Relaxed structures: CdIn

In CdIn, every Cd atom was replaced by Mg, Zn or Hg. Each began in the structure of CdIn, and the atoms and the lattice relaxed within its symmetry.

CdIn (P-6m2), relaxed in PBE (our DFT code):
{"group": "P-6m2", "cell": {"a": 3.281, "c": 5.508}, "sites": [["Cd", "1b", 0, 0, 0.5], ["In", "1e", "2/3", "1/3", 0]]}

CdIn (P-6m2), relaxed in LDA (Quantum ESPRESSO):
{"group": "P-6m2", "cell": {"a": 3.132, "c": 5.283}, "sites": [["Cd", "1b", 0, 0, 0.5], ["In", "1e", "2/3", "1/3", 0]]}

CdIn (P-6m2), relaxed in r2SCAN (our DFT code):
{"group": "P-6m2", "cell": {"a": 3.216, "c": 5.446}, "sites": [["Cd", "1b", 0, 0, 0.5], ["In", "1e", "2/3", "1/3", 0]]}

MgIn (P-6m2), relaxed in PBE (our DFT code):
{"group": "P-6m2", "cell": {"a": 3.399, "c": 4.873}, "sites": [["In", "1e", "2/3", "1/3", 0], ["Mg", "1b", 0, 0, 0.5]]}

MgIn (P-6m2), relaxed in LDA (Quantum ESPRESSO):
{"group": "P-6m2", "cell": {"a": 3.299, "c": 4.73}, "sites": [["In", "1e", "2/3", "1/3", 0], ["Mg", "1b", 0, 0, 0.5]]}

ZnIn (P-6m2), unstable to distortion according to a learned potential, relaxed in PBE (our DFT code):
{"group": "P-6m2", "cell": {"a": 3.449, "c": 4.321}, "sites": [["In", "1e", "2/3", "1/3", 0], ["Zn", "1b", 0, 0, 0.5]]}

ZnIn (P-6m2), unstable to distortion according to a learned potential, relaxed in LDA (Quantum ESPRESSO):
{"group": "P-6m2", "cell": {"a": 3.317, "c": 4.141}, "sites": [["In", "1e", "2/3", "1/3", 0], ["Zn", "1b", 0, 0, 0.5]]}

HgIn (P-6m2), relaxed in PBE (our DFT code):
{"group": "P-6m2", "cell": {"a": 3.568, "c": 4.925}, "sites": [["Hg", "1b", 0, 0, 0.5], ["In", "1e", "2/3", "1/3", 0]]}

HgIn (P-6m2), relaxed in LDA (Quantum ESPRESSO):
{"group": "P-6m2", "cell": {"a": 3.413, "c": 4.681}, "sites": [["Hg", "1b", 0, 0, 0.5], ["In", "1e", "2/3", "1/3", 0]]}

HgIn (P-6m2), relaxed in r2SCAN (our DFT code):
{"group": "P-6m2", "cell": {"a": 3.527, "c": 4.811}, "sites": [["Hg", "1b", 0, 0, 0.5], ["In", "1e", "2/3", "1/3", 0]]}

ZnIn (P-6m2), held on the lattice of CdIn, relaxed in PBE (our DFT code):
{"group": "P-6m2", "cell": {"a": 3.281, "c": 5.507}, "sites": [["In", "1e", "2/3", "1/3", 0], ["Zn", "1b", 0, 0, 0.5]]}

ZnIn (P-6m2), held on the lattice of CdIn, relaxed in LDA (Quantum ESPRESSO):
{"group": "P-6m2", "cell": {"a": 3.133, "c": 5.28}, "sites": [["In", "1e", "2/3", "1/3", 0], ["Zn", "1b", 0, 0, 0.5]]}
